Relaxed structures from a DFT study of interstitial N in ZnInGaO4 (R3m)

They can include metastable forms and reference structures, such as a clean host or a free molecule. Learned potentials proposed many of the starting structures, and made any amorphous part.

A periodic cell (Ga9In9NO36Zn9, charge +2, atomic moments summing to 0.8 μB), relaxed in r2SCAN:
64
Lattice="-4.966 -8.6013 0 4.966 -8.6013 0 -1.6553 -4.7785 8.5883" pbc="T T T"
Zn -0.029 -17.175 0.038
Zn 3.257 -11.432 0.028
Zn 0.486 -5.471 0.359
O 1.596 -12.407 0.526
O 0.027 -15.258 0.557
O -1.685 -12.421 0.591
O -0.003 -9.559 0.551
O -3.295 -9.513 0.564
O 3.28 -9.523 0.553
O 0.031 -3.64 0.605
O 1.858 -6.736 0.651
O 1.793 -14.384 2.306
O -1.648 -8.44 2.337
O -0.032 -5.759 2.363
O -0.003 -17.188 2.503
Ga 0.05 -15.275 2.525
Ga -1.655 -12.412 2.544
Ga 1.634 -12.439 2.486
O 3.246 -11.445 2.464
Ga -3.301 -9.495 2.517
Ga -0.027 -9.533 2.512
Ga 3.283 -9.536 2.509
Ga -0.074 -3.769 2.521
O -1.607 -14.312 2.624
O -0.01 -11.45 2.558
O 1.618 -8.61 2.567
Ga 1.721 -6.716 2.592
O -3.343 -11.441 2.659
Ga -1.618 -6.642 2.814
O -1.685 -18.163 4.444
O 1.633 -12.529 4.429
O -0.185 -3.956 4.414
O -3.396 -15.266 4.48
O 0.058 -15.271 4.475
O -1.693 -12.369 4.513
O -3.254 -9.513 4.482
O -0.133 -9.54 4.475
O -1.689 -6.666 4.626
In -3.528 -11.548 5.215
In 0.02 -11.498 5.418
In -0.042 -17.2 5.519
In -1.689 -14.328 5.509
In 3.21 -11.485 5.516
In 1.618 -8.601 5.492
In -1.688 -8.563 5.621
In 1.593 -14.334 5.697
In -0.048 -5.752 5.693
O -5.099 -10.531 6.505
O -1.7 -16.236 6.57
O -3.371 -13.43 6.57
O -0.078 -13.328 6.609
O 1.577 -10.509 6.557
O -0.011 -7.686 6.638
O -3.36 -7.692 6.656
O -1.715 -4.753 6.666
O -1.375 -10.382 6.945
N -2.597 -11.001 7.062
O -2.934 -11.219 8.347
Zn -3.228 -19.089 8.514
Zn -0.098 -19.026 8.458
Zn -1.695 -16.228 8.531
Zn -3.284 -13.447 8.513
Zn -4.915 -16.165 8.575
Zn -0.022 -13.364 8.568

A periodic cell (Ga9In9NO36Zn9, charge +2, atomic moments summing to 0.8 μB), relaxed in r2SCAN:
64
Lattice="-4.966 -8.6013 0 4.966 -8.6013 0 -1.6553 -4.7785 8.5883" pbc="T T T"
Zn -0.03 -17.177 0.039
Zn 3.262 -11.448 0.029
Zn 0.492 -5.504 0.363
O 1.593 -12.411 0.524
O 0.024 -15.26 0.56
O -1.683 -12.427 0.591
O -0.001 -9.56 0.55
O -3.292 -9.516 0.558
O 3.284 -9.537 0.553
O 0.035 -3.666 0.599
O 1.875 -6.753 0.659
O 1.793 -14.388 2.311
O -1.645 -8.438 2.328
O -0.024 -5.769 2.366
O -0.003 -17.192 2.497
Ga 0.051 -15.277 2.526
Ga -1.657 -12.412 2.544
Ga 1.634 -12.443 2.481
O 3.251 -11.454 2.462
Ga -3.3 -9.495 2.515
Ga -0.026 -9.534 2.511
Ga 3.285 -9.544 2.507
Ga -0.067 -3.778 2.518
O -1.604 -14.311 2.634
O -0.01 -11.451 2.56
O -3.343 -11.44 2.648
O 1.62 -8.615 2.572
Ga 1.728 -6.721 2.601
Ga -1.616 -6.643 2.818
O -1.688 -18.163 4.439
O 1.631 -12.534 4.425
O -0.176 -3.956 4.413
O -3.393 -15.261 4.49
O 0.062 -15.278 4.476
O -1.702 -12.364 4.515
O -3.251 -9.51 4.478
O -0.134 -9.541 4.476
O -1.679 -6.667 4.63
In -3.531 -11.537 5.229
In 0.016 -11.505 5.409
In -0.044 -17.204 5.521
In -1.682 -14.327 5.504
In 3.203 -11.49 5.504
In 1.62 -8.601 5.491
In -1.681 -8.564 5.623
In 1.6 -14.341 5.695
In -0.04 -5.743 5.701
O -5.135 -10.532 6.503
O -1.701 -16.232 6.57
O -3.355 -13.389 6.573
O -0.071 -13.335 6.606
O 1.565 -10.512 6.552
O -0.005 -7.68 6.641
O -3.355 -7.696 6.656
O -1.714 -4.754 6.667
O -1.371 -10.415 6.945
N -2.671 -10.824 7.074
O -2.96 -11.184 8.342
Zn -3.226 -19.091 8.508
Zn -0.103 -19.032 8.457
Zn -1.695 -16.231 8.53
Zn -3.28 -13.444 8.514
Zn -4.916 -16.172 8.579
Zn -0.014 -13.375 8.564

A periodic cell (Ga9In9NO36Zn9, charge +1, atomic moments summing to 1.6 μB), relaxed in r2SCAN:
64
Lattice="-4.966 -8.6013 0 4.966 -8.6013 0 -1.6553 -4.7785 8.5883" pbc="T T T"
Zn 1.646 -14.331 0.02
Zn -0.015 -11.477 0.028
Zn 3.311 -11.472 0.038
Zn 0.021 -5.729 0.034
O -0.046 -15.207 0.595
O -1.657 -12.453 0.615
O 1.652 -12.425 0.572
O 0.019 -9.56 0.589
O 3.275 -9.562 0.594
O 1.66 -6.717 0.588
O -1.643 -6.62 0.6
O -0.012 -3.845 0.611
N -3.325 -9.909 0.656
O 0.049 -17.232 2.442
O 1.649 -14.345 2.549
Ga 1.646 -12.422 2.536
O -0.01 -11.467 2.493
O 3.316 -11.469 2.528
O -1.709 -8.632 2.469
O 0.001 -5.753 2.537
Ga 0 -15.309 2.561
O -1.66 -14.355 2.584
Ga -1.65 -12.44 2.582
Ga -0.017 -9.565 2.566
Ga 3.325 -9.558 2.565
O 1.653 -8.618 2.571
Ga -1.664 -6.702 2.568
Ga 1.651 -6.705 2.57
Ga -0.008 -3.844 2.583
O -3.315 -11.496 2.653
Ga -3.318 -9.599 2.753
O -1.613 -18.143 4.503
O -0.002 -15.361 4.501
O -3.333 -15.295 4.514
O -4.985 -12.448 4.522
O -1.628 -12.421 4.511
O 1.633 -12.413 4.474
O -0.041 -9.558 4.501
O -1.648 -6.726 4.503
O -3.326 -9.543 4.61
In -1.644 -14.355 5.519
In 1.633 -14.352 5.503
In 3.295 -11.464 5.525
In 1.654 -8.607 5.516
In -3.31 -11.488 5.562
In -0.005 -11.476 5.578
In -1.659 -8.601 5.624
In -0.01 -5.732 5.592
In -0.014 -17.207 5.693
O -3.255 -13.383 6.587
O -0.001 -13.399 6.621
O -4.983 -10.554 6.649
O 1.645 -10.501 6.619
O 0.007 -7.653 6.627
O -1.737 -4.772 6.574
O -1.692 -16.245 6.65
O -1.653 -10.524 6.661
O -3.304 -7.624 6.666
Zn -2.954 -13.145 8.474
Zn 2.921 -13.131 8.461
Zn -0.002 -7.94 8.515
O -4.982 -13.629 8.579
Zn -0.008 -13.4 8.576
Zn 1.614 -10.492 8.582

A periodic cell (Ga25In25NO100Zn25, charge +1, atomic moments summing to 1.6 μB), relaxed in r2SCAN:
176
Lattice="-8.2766 -4.7785 8.5883 0 9.557 8.5883 -8.2766 4.7785 -8.5883" pbc="T T T"
Ga -6.603 3.827 -6.051
Ga -8.262 6.698 -6.051
O -8.252 4.79 -5.995
Ga -9.888 3.839 -5.851
O -6.615 3.818 -4.1
O -8.272 6.695 -4.099
O -9.929 3.819 -3.995
In -13.235 1.912 -3.053
In -3.317 1.929 -3.117
In -8.261 10.492 -3.114
In -9.93 1.894 -2.964
In -6.623 1.912 -3.042
In -11.595 4.781 -2.961
In -8.249 4.791 -2.992
In -4.957 4.783 -3.044
In -9.928 7.636 -3.044
In -6.613 7.648 -3.037
O -8.261 2.862 -1.955
O -4.954 2.865 -1.995
O -9.924 5.744 -1.955
O -6.601 5.741 -1.967
O -8.273 8.609 -1.992
O -11.6 2.854 -1.949
Zn -16.177 0.211 -0.159
Zn -3.668 0.154 -0.166
Zn -9.979 11.074 -0.172
Zn -9.929 -0.001 0
Zn -14.853 2.917 -0.016
Zn -11.58 2.867 0.018
Zn -8.267 2.869 0.012
Zn -4.988 2.903 -0.034
Zn -13.243 5.73 0.001
Zn -9.922 5.732 0.012
Zn -6.617 5.733 -0.001
Zn -8.254 8.561 -0.03
O -6.609 1.902 0.55
O -3.328 1.919 0.528
O -4.96 4.783 0.55
O -8.282 10.489 0.529
O -13.239 1.906 0.556
O -9.924 1.908 0.556
O -11.585 4.782 0.554
O -8.269 4.779 0.559
O -6.612 7.643 0.55
O -9.928 7.651 0.551
O -3.245 -0.054 2.406
O -9.945 11.533 2.428
Ga -11.577 -0.956 2.522
Ga -8.272 -0.958 2.524
Ga -4.954 -0.961 2.523
O -13.228 0.002 2.518
O -9.924 0.001 2.505
O -6.611 -0.004 2.518
Ga -13.236 1.912 2.53
Ga -9.923 1.91 2.53
Ga -6.612 1.906 2.524
Ga -3.299 1.88 2.514
O -1.654 2.836 2.472
O -14.887 2.871 2.504
O -11.579 2.867 2.503
O -8.265 2.864 2.501
O -4.947 2.851 2.5
Ga -14.892 4.782 2.522
Ga -11.582 4.78 2.529
Ga -8.269 4.778 2.529
Ga -4.963 4.77 2.513
Ga -1.653 4.757 2.496
O -13.235 5.733 2.501
O -9.925 5.736 2.503
O -6.614 5.733 2.497
O -3.306 5.726 2.5
Ga -13.24 7.645 2.523
Ga -9.929 7.648 2.524
Ga -6.623 7.645 2.513
Ga -3.308 7.642 2.498
O -11.582 8.602 2.508
O -8.277 8.616 2.501
O -4.966 8.602 2.499
Ga -11.585 10.516 2.526
Ga -8.294 10.529 2.517
Ga -4.979 10.518 2.495
O -6.645 11.479 2.459
O -1.657 4.734 4.435
O -3.307 7.643 4.448
O -5.002 10.529 4.432
O -8.271 -0.954 4.469
O -11.576 -0.939 4.467
O -4.929 -0.945 4.468
O -13.238 1.916 4.477
O -9.925 1.911 4.475
O -6.615 1.908 4.472
O -3.3 1.864 4.462
O -14.876 4.773 4.466
O -11.584 4.782 4.475
O -8.272 4.777 4.474
O -4.976 4.764 4.457
O -13.232 7.641 4.467
O -9.933 7.646 4.471
O -6.638 7.636 4.457
O -11.561 10.528 4.471
O -8.306 10.536 4.464
In -8.274 -2.863 5.504
In -6.616 -0.004 5.532
In -11.577 2.87 5.544
In -8.271 2.865 5.547
In -4.965 2.856 5.528
In -9.928 5.732 5.546
In -6.62 5.729 5.55
In -3.32 5.713 5.473
In -14.889 8.596 5.494
In -11.586 8.602 5.536
In -8.283 8.601 5.526
In -4.986 8.598 5.47
In -1.669 8.593 5.531
In -9.922 0.002 5.553
In -13.235 5.737 5.555
O -1.643 6.619 6.512
O -3.368 9.6 6.51
O -9.929 -1.929 6.588
O -6.616 -1.917 6.598
O -8.265 0.95 6.603
O -11.58 0.956 6.603
O -4.976 0.958 6.621
O -13.238 3.826 6.605
O -9.924 3.823 6.605
O -6.611 3.819 6.601
O -3.312 3.812 6.589
O -14.91 6.698 6.59
O -11.584 6.697 6.603
O -8.273 6.694 6.602
O -4.948 6.696 6.578
O -9.931 9.538 6.62
O -13.246 9.556 6.592
O -6.628 9.552 6.583
Zn -4.984 6.678 8.544
N -2.176 8.306 8.529
Zn -6.702 9.564 8.55
Zn -9.928 -1.918 8.55
Zn -11.582 0.956 8.567
Zn -8.278 0.956 8.567
Zn -3.341 3.744 8.562
Zn -13.237 3.824 8.569
Zn -9.93 3.822 8.569
Zn -6.627 3.819 8.566
Zn -14.902 6.694 8.558
Zn -11.584 6.685 8.568
Zn -8.28 6.684 8.569
Zn -13.166 9.565 8.557
O -8.242 -2.82 9.143
O -9.929 -0.012 9.125
O -6.622 0.017 9.145
O -11.587 2.864 9.127
O -8.276 2.862 9.134
O -4.988 2.853 9.147
O -13.248 5.738 9.124
O -9.934 5.733 9.134
O -6.625 5.727 9.132
O -3.369 5.655 9.134
O -14.823 8.61 9.144
O -11.568 8.59 9.146
O -8.294 8.587 9.148
O -5.066 8.589 9.133
O -1.229 8.773 9.243
O -8.277 0.949 11.098
Ga -8.278 2.865 11.095
O -9.932 3.818 11.076
O -6.619 3.821 11.099
Ga -9.931 5.729 11.096
Ga -6.616 5.733 11.096
O -11.589 6.688 11.097
O -8.273 6.686 11.095
O -4.955 6.691 11.079
O -8.285 2.873 13.045
O -9.924 5.72 13.044
O -6.605 5.744 13.044
O -8.268 4.777 15.153

A periodic cell (Ga25In25NO100Zn25, atomic moments summing to 0.7 μB), relaxed in r2SCAN:
176
Lattice="-8.2766 -4.7785 8.5883 0 9.557 8.5883 -8.2766 4.7785 -8.5883" pbc="T T T"
Ga -9.924 3.804 -6.064
Ga -6.582 3.851 -6.05
O -8.268 4.752 -6.105
Ga -8.27 6.672 -6.073
O -9.923 3.807 -4.115
O -6.607 3.874 -4.089
O -8.272 6.65 -4.14
In -6.59 1.932 -3.068
In -9.935 7.631 -3.103
In -6.603 7.637 -3.092
In -13.233 1.915 -3.047
In -9.93 1.92 -3.006
In -3.291 1.924 -3.028
In -11.583 4.774 -3.046
In -8.266 4.778 -3.028
In -4.946 4.79 -3.024
In -8.294 10.506 -2.917
O -8.265 8.496 -2.051
O -11.584 2.873 -1.969
O -8.259 2.866 -1.975
O -4.952 2.875 -1.974
O -9.933 5.727 -1.989
O -6.606 5.747 -1.975
Zn -8.322 8.273 -0.116
O -8.806 10.217 -0.117
Zn -9.902 0.018 0.003
Zn -6.609 0.017 -0.009
Zn -3.319 0.039 -0.018
Zn -13.181 0.052 -0.02
Zn -14.892 2.871 -0.004
Zn -11.576 2.869 -0.003
Zn -8.255 2.87 -0.008
Zn -4.959 2.871 -0.009
Zn -9.957 5.665 -0.021
Zn -6.593 5.709 -0.017
O -6.614 7.629 0.542
O -13.231 1.938 0.564
O -9.916 1.926 0.559
O -6.608 1.918 0.563
O -3.3 1.929 0.559
O -11.607 4.766 0.564
O -8.267 4.783 0.553
O -4.946 4.779 0.558
O -10 7.559 0.556
N -7.873 10.709 0.724
O -9.94 11.451 2.447
Ga -4.958 -0.951 2.527
Ga -11.564 -0.941 2.537
Ga -8.26 -0.948 2.536
O -13.203 0.025 2.528
O -9.908 0.014 2.516
O -6.607 0.008 2.513
O -3.299 -0.001 2.505
Ga -13.226 1.925 2.531
Ga -9.918 1.921 2.535
Ga -6.611 1.917 2.534
Ga -3.306 1.913 2.522
O -14.89 2.867 2.526
O -11.568 2.871 2.513
O -8.263 2.873 2.514
O -4.959 2.871 2.507
O -1.648 2.867 2.521
Ga -14.9 4.782 2.538
Ga -11.584 4.778 2.532
Ga -8.269 4.782 2.528
Ga -4.962 4.781 2.523
Ga -1.646 4.783 2.53
O -13.238 5.735 2.521
O -9.927 5.722 2.523
O -6.617 5.743 2.509
O -3.307 5.739 2.516
Ga -13.238 7.648 2.523
Ga -9.937 7.638 2.53
Ga -6.635 7.66 2.524
Ga -3.322 7.66 2.515
O -11.581 8.603 2.507
O -8.298 8.594 2.477
O -4.986 8.621 2.467
Ga -11.592 10.512 2.527
Ga -4.92 10.536 2.535
Ga -8.232 10.536 2.617
O -6.519 11.529 2.676
O -3.346 7.67 4.445
O -11.567 -0.94 4.491
O -8.262 -0.95 4.487
O -4.96 -0.949 4.481
O -13.214 1.922 4.482
O -9.922 1.924 4.488
O -6.613 1.916 4.485
O -3.322 1.904 4.47
O -14.92 4.8 4.486
O -11.581 4.78 4.482
O -8.271 4.781 4.48
O -4.977 4.773 4.469
O -1.634 4.795 4.479
O -13.225 7.657 4.468
O -9.922 7.654 4.483
O -6.628 7.664 4.473
O -11.57 10.522 4.479
O -8.276 10.518 4.508
O -4.917 10.502 4.496
In -13.239 5.737 5.523
In -9.925 5.743 5.549
In -6.625 5.742 5.538
In -3.327 5.741 5.49
In -14.895 8.605 5.521
In -11.577 8.609 5.546
In -1.656 8.622 5.494
In -8.261 -2.862 5.57
In -9.915 0.012 5.558
In -6.612 0.005 5.562
In -11.577 2.88 5.574
In -8.269 2.873 5.559
In -4.961 2.87 5.565
In -8.271 8.6 5.574
In -4.962 8.612 5.561
O -1.746 6.758 6.539
O -9.914 -1.902 6.62
O -6.605 -1.909 6.617
O -11.571 0.967 6.623
O -8.263 0.963 6.626
O -4.955 0.958 6.618
O -13.246 3.837 6.612
O -9.921 3.837 6.62
O -6.615 3.833 6.615
O -3.293 3.832 6.59
O -14.863 6.714 6.588
O -11.58 6.7 6.604
O -8.269 6.693 6.62
O -4.976 6.695 6.596
O -13.232 9.563 6.601
O -9.924 9.563 6.623
O -6.616 9.577 6.611
O -3.293 9.567 6.612
Zn -14.645 6.832 8.512
Zn -1.967 6.817 8.484
Zn -9.914 -1.904 8.587
Zn -11.57 0.967 8.591
Zn -8.269 0.961 8.596
Zn -4.973 0.956 8.584
Zn -9.922 3.829 8.588
Zn -6.624 3.82 8.583
Zn -3.316 3.82 8.558
Zn -13.245 3.856 8.585
Zn -11.506 6.725 8.568
Zn -8.266 6.704 8.587
Zn -5.042 6.706 8.556
Zn -16.524 9.539 8.573
O -8.267 -2.874 9.144
O -9.927 0 9.149
O -11.583 2.879 9.143
O -4.971 2.865 9.145
O -3.431 5.719 9.144
O -8.256 8.611 9.15
O -4.958 8.605 9.14
O -1.663 8.625 9.129
O -6.618 -0.004 9.152
O -8.275 2.873 9.153
O -9.9 5.736 9.152
O -6.64 5.726 9.157
O -13.127 5.764 9.158
O -11.556 8.624 9.151
O -14.825 8.68 9.155
O -8.273 0.957 11.073
Ga -8.274 2.863 11.125
O -9.927 3.83 11.112
O -6.619 3.826 11.11
Ga -9.91 5.743 11.118
Ga -6.617 5.738 11.12
O -11.542 6.714 11.118
O -8.261 6.704 11.102
O -4.97 6.701 11.126
O -8.271 2.839 13.074
O -6.618 5.74 13.07
O -9.909 5.755 13.069
O -8.268 4.771 15.195

A periodic cell (Ga25In25NO100Zn25, charge +2, atomic moments summing to 0.8 μB), relaxed in r2SCAN:
176
Lattice="-8.2766 -4.7785 8.5883 0 9.557 8.5883 -8.2766 4.7785 -8.5883" pbc="T T T"
Zn -8.27 4.775 -8.556
Ga -9.932 3.815 -6.056
Ga -6.63 3.786 -6.067
O -8.275 4.769 -6.082
Ga -8.302 6.686 -6.066
O -9.953 3.805 -4.114
O -6.659 3.772 -4.122
O -8.339 6.669 -4.121
In -6.636 1.876 -3.054
In -13.239 1.904 -3.015
In -9.941 1.894 -3.04
In -3.322 1.895 -3.036
In -8.314 4.75 -3.042
In -5.034 4.695 -3.038
In -11.598 4.768 -3.036
In -9.964 7.635 -3.046
In -6.723 7.613 -3.047
In -8.288 10.497 -3.04
O -8.291 2.84 -1.978
O -4.994 2.804 -1.975
O -11.587 2.858 -1.976
O -9.955 5.721 -1.969
O -6.673 5.696 -1.977
O -8.337 8.596 -1.976
Zn -9.928 0.013 0
Zn -6.62 0.022 0.035
Zn -11.596 2.854 -0.03
Zn -8.291 2.862 -0.021
Zn -4.975 2.863 -0.006
Zn -13.22 5.713 0.003
Zn -9.937 5.708 -0.006
Zn -6.645 5.711 -0.022
Zn -11.552 8.575 0.033
Zn -8.275 8.583 -0.009
Zn -6.626 11.459 -0.016
Zn -3.314 0.01 0.061
Zn -9.917 11.449 0.057
O -13.245 1.903 0.539
O -4.954 4.801 0.543
O -6.591 7.628 0.547
O -9.951 1.928 0.589
O -6.633 1.935 0.57
O -3.318 1.934 0.566
O -11.578 4.737 0.591
O -8.281 4.761 0.574
O -9.904 7.614 0.572
O -8.256 10.481 0.567
O -3.289 5.883 2.332
O -4.816 8.525 2.337
Ga -11.591 -0.959 2.529
Ga -4.965 -0.956 2.544
O -13.257 -0.037 2.47
O -6.612 0.013 2.518
O -3.311 0.007 2.502
Ga -13.305 1.868 2.466
Ga -9.934 1.91 2.534
Ga -6.606 1.922 2.523
Ga -3.315 1.923 2.529
O -14.929 2.86 2.484
O -4.959 2.905 2.504
O -1.67 2.895 2.509
Ga -14.894 4.763 2.531
Ga -11.581 4.764 2.537
Ga -8.278 4.769 2.529
Ga -4.941 4.814 2.513
Ga -1.66 4.798 2.524
O -6.62 5.722 2.529
Ga -9.905 7.642 2.527
Ga -6.568 7.631 2.517
O -11.558 8.59 2.524
O -8.229 8.573 2.514
Ga -11.579 10.502 2.544
Ga -8.262 10.49 2.527
Ga -4.943 10.477 2.519
O -6.595 11.425 2.509
O -9.918 11.453 2.504
Ga -8.268 -0.937 2.56
O -9.936 0.011 2.554
O -11.635 2.831 2.646
O -8.276 2.861 2.565
O -13.226 5.71 2.555
O -9.928 5.725 2.551
Ga -13.202 7.626 2.568
Ga -3.255 7.664 2.854
O -13.43 1.788 4.411
O -11.61 -0.988 4.467
O -4.969 -0.965 4.488
O -8.277 -0.929 4.51
O -9.927 1.948 4.521
O -6.57 1.896 4.47
O -3.322 1.904 4.474
O -14.921 4.763 4.472
O -11.539 4.753 4.522
O -8.291 4.765 4.512
O -4.895 4.823 4.462
O -1.727 4.813 4.472
O -13.207 7.615 4.518
O -9.913 7.676 4.476
O -6.537 7.67 4.465
O -4.958 10.423 4.467
O -11.591 10.5 4.488
O -8.281 10.495 4.472
O -3.283 7.652 4.67
In -11.792 2.74 5.23
In -8.204 2.832 5.481
In -4.944 2.867 5.543
In -6.592 5.741 5.526
In -9.916 5.801 5.5
In -8.257 8.607 5.538
In -8.267 -2.863 5.558
In -9.951 -0.015 5.551
In -6.61 -0.008 5.577
In -13.254 5.708 5.561
In -14.876 8.593 5.568
In -11.579 8.6 5.582
In -3.303 5.713 5.698
In -4.972 8.607 5.697
In -1.623 8.611 5.731
O -11.67 0.86 6.541
O -13.369 3.776 6.539
O -9.939 -1.924 6.607
O -6.623 -1.908 6.627
O -8.291 0.989 6.612
O -4.964 0.957 6.626
O -6.598 3.828 6.593
O -11.557 6.644 6.623
O -14.905 6.675 6.608
O -8.248 6.696 6.595
O -13.23 9.542 6.634
O -9.919 9.546 6.624
O -3.318 3.791 6.651
O -4.986 6.669 6.676
O -1.625 6.666 6.679
O -6.645 9.556 6.65
O -3.308 9.583 6.68
O -9.628 3.972 6.952
N -10.834 3.332 7.063
O -11.184 3.093 8.339
Zn -11.562 0.822 8.483
Zn -13.34 3.884 8.477
Zn -9.932 -1.925 8.572
Zn -6.64 -1.914 8.586
Zn -8.237 0.943 8.573
Zn -6.491 3.818 8.557
Zn -11.568 6.706 8.593
Zn -8.199 6.775 8.558
Zn -13.245 9.526 8.595
Zn -4.969 6.678 8.65
Zn -9.449 4.075 8.983
O -8.295 -2.869 9.148
O -9.907 0.009 9.13
O -13.222 5.724 9.124
O -14.906 8.571 9.146
O -6.603 -0.004 9.158
O -8.072 2.807 9.249
O -4.919 2.834 9.188
O -6.644 5.703 9.184
O -3.309 5.711 9.16
O -9.863 5.903 9.24
O -11.568 8.604 9.153
O -8.275 8.632 9.184
O -4.978 8.598 9.16
O -1.655 8.593 9.152
O -9.946 3.794 11.011
O -8.277 0.932 11.139
O -11.597 6.682 11.107
O -4.957 6.686 11.099
Ga -8.19 2.822 11.209
O -6.568 3.82 11.202
Ga -6.605 5.728 11.16
Ga -9.919 5.802 11.198
O -8.243 6.71 11.201
O -8.315 2.882 13.11
O -9.938 5.678 13.101
O -6.608 5.729 13.109
O -8.235 4.795 15.242

A periodic cell (Ga9In9NO36Zn9, charge +3), relaxed in HSE06:
64
Lattice="-4.966 -8.6013 0 4.966 -8.6013 0 -1.6553 -4.7785 8.5883" pbc="T T T"
Zn 3.267 -11.413 0.001
Zn 4.924 -8.58 0.025
Zn 0.542 -5.436 0.449
O 1.606 -12.393 0.52
O -0.022 -15.269 0.569
O -1.697 -12.422 0.576
O -0.004 -9.558 0.56
O -3.318 -9.534 0.575
O 3.279 -9.524 0.568
O 0.017 -3.648 0.62
O 1.838 -6.751 0.673
O 1.77 -14.383 2.295
O -1.656 -8.454 2.383
O -0.049 -5.752 2.383
O -0.003 -17.185 2.524
Ga 0.033 -15.274 2.54
Ga -1.665 -12.413 2.524
Ga 1.648 -12.44 2.472
O 3.248 -11.438 2.471
Ga -3.312 -9.494 2.521
Ga -0.027 -9.534 2.516
Ga 3.283 -9.538 2.526
Ga -0.08 -3.748 2.541
O -1.621 -14.305 2.627
O -0.012 -11.459 2.567
O 1.616 -8.622 2.584
Ga 1.721 -6.734 2.624
O -3.34 -11.435 2.657
Ga -1.642 -6.64 2.789
O 1.681 -12.531 4.411
O -0.168 -3.93 4.426
O -1.675 -18.164 4.471
O -3.382 -15.272 4.501
O 0.061 -15.258 4.484
O -1.685 -12.357 4.524
O -0.129 -9.553 4.495
O -3.252 -9.521 4.499
O -1.683 -6.618 4.601
In -3.507 -11.534 5.181
In 0.083 -11.522 5.318
In -0.036 -17.18 5.514
In -1.671 -14.329 5.506
In 3.235 -11.479 5.532
In 1.629 -8.601 5.513
In -1.683 -8.505 5.522
In 1.606 -14.315 5.692
In -0.038 -5.736 5.673
O -5.037 -10.516 6.517
O 1.568 -10.521 6.544
O -1.69 -16.231 6.569
O -3.346 -13.41 6.555
O -0.067 -13.299 6.587
O -3.332 -7.681 6.624
O -0.032 -7.684 6.611
O -1.695 -4.745 6.654
O -1.488 -10.38 7.004
N -2.539 -11.037 7.158
O -2.829 -11.297 8.312
Zn -0.294 -18.949 8.425
Zn -3.271 -19.104 8.512
Zn -1.697 -16.226 8.532
Zn -3.315 -13.634 8.467
Zn -4.945 -16.179 8.555
Zn -0.008 -13.376 8.555

A periodic cell (Ga9In9NO36Zn9, charge +2, net moment 1 μB), relaxed in HSE06:
64
Lattice="-4.966 -8.6013 0 4.966 -8.6013 0 -1.6553 -4.7785 8.5883" pbc="T T T"
Zn -0.023 -17.176 0.023
Zn 3.274 -11.431 0.014
Zn 0.416 -5.508 0.384
O 1.616 -12.412 0.533
O 0.03 -15.257 0.563
O -1.679 -12.417 0.582
O -0.006 -9.551 0.557
O -3.287 -9.513 0.567
O 3.292 -9.527 0.566
O 0.032 -3.657 0.623
O 1.833 -6.729 0.667
O 1.779 -14.378 2.348
O -1.648 -8.447 2.374
O -0.052 -5.759 2.386
O 0.002 -17.185 2.51
Ga 0.042 -15.274 2.53
Ga -1.654 -12.41 2.53
Ga 1.641 -12.434 2.488
O -0.008 -11.453 2.542
O 3.252 -11.444 2.483
Ga -3.301 -9.494 2.515
Ga -0.024 -9.535 2.517
Ga 3.284 -9.537 2.518
Ga -0.066 -3.757 2.529
O -1.608 -14.307 2.61
O -3.331 -11.434 2.643
O 1.618 -8.617 2.555
Ga 1.721 -6.724 2.601
Ga -1.634 -6.648 2.817
O -1.692 -18.149 4.448
O 1.635 -12.508 4.437
O -0.163 -3.936 4.419
O -3.38 -15.279 4.479
O 0.051 -15.27 4.478
O -1.683 -12.372 4.515
O -3.256 -9.513 4.484
O -0.121 -9.549 4.488
O -1.682 -6.661 4.629
In -3.511 -11.534 5.208
In 0.027 -11.499 5.426
In -0.043 -17.192 5.517
In -1.681 -14.334 5.514
In 3.213 -11.475 5.518
In 1.626 -8.601 5.513
In -1.685 -8.561 5.602
In 1.596 -14.331 5.682
In -0.044 -5.753 5.677
O -3.361 -13.452 6.548
O -5.114 -10.51 6.49
O -1.692 -16.233 6.57
O -0.066 -13.332 6.603
O 1.579 -10.512 6.561
O -3.35 -7.684 6.637
O -0.016 -7.683 6.625
O -1.709 -4.753 6.645
O -1.411 -10.39 6.956
N -2.604 -10.985 7.053
O -2.964 -11.227 8.3
Zn -0.123 -19.013 8.432
Zn -3.246 -19.095 8.53
Zn -1.682 -16.228 8.538
Zn -3.283 -13.481 8.482
Zn -4.925 -16.175 8.571
Zn -0.008 -13.366 8.572

A periodic cell (Ga9In9NO36Zn9, charge +1, net moment 2 μB), relaxed in HSE06:
64
Lattice="-4.966 -8.6013 0 4.966 -8.6013 0 -1.6553 -4.7785 8.5883" pbc="T T T"
O -1.666 -12.428 0.532
O -1.644 -6.697 0.541
O 1.63 -6.683 0.54
O -0.014 -3.849 0.538
O 0.005 -15.275 0.567
O 1.608 -12.477 0.557
O -0.079 -9.557 0.551
O -3.275 -9.549 0.57
O 3.708 -9.398 0.652
O -3.329 -11.468 2.446
O 3.304 -11.402 2.449
O 1.724 -8.646 2.413
Ga 0.008 -15.287 2.538
O -1.657 -14.35 2.481
O 1.666 -14.334 2.502
Ga -1.667 -12.424 2.49
Ga 1.658 -12.415 2.523
O 0.003 -11.464 2.493
Ga -3.3 -9.559 2.537
Ga 0.019 -9.556 2.511
O -1.64 -8.598 2.542
Ga -1.648 -6.69 2.517
Ga 1.662 -6.713 2.509
O 0.009 -5.735 2.513
Ga -0.013 -3.812 2.514
O 0.01 -17.196 2.603
Ga 3.342 -9.541 2.746
O -3.312 -15.343 4.45
O -1.686 -12.415 4.422
O -0.001 -15.279 4.48
O -4.991 -12.403 4.452
O 1.678 -12.417 4.459
O -3.309 -9.591 4.466
O 0.056 -9.533 4.454
O -1.666 -6.677 4.467
O -1.676 -18.156 4.589
In 0.009 -17.203 5.53
In -1.682 -14.333 5.468
In 1.64 -14.334 5.525
In -3.316 -11.473 5.526
In -0.008 -11.447 5.456
In -1.634 -8.612 5.462
In 0 -5.741 5.463
In 3.302 -11.478 5.571
In 1.641 -8.589 5.648
O -0.063 -13.322 6.491
O -3.285 -7.704 6.511
O -1.64 -16.215 6.595
O -3.334 -13.386 6.557
O -4.962 -10.523 6.605
O -1.649 -10.51 6.56
O 1.633 -10.534 6.606
O -0.027 -7.624 6.593
O -1.653 -4.788 6.56
Zn -6.291 -13.196 8.427
Zn -0.359 -13.207 8.397
Zn -3.348 -8.043 8.408
N 1.137 -14.619 8.532
Zn -3.331 -13.371 8.528
Zn -1.657 -10.513 8.526
Zn -1.67 -16.244 8.561
Zn -4.966 -10.535 8.576
Zn 1.646 -10.517 8.57
Zn -0.014 -7.64 8.569
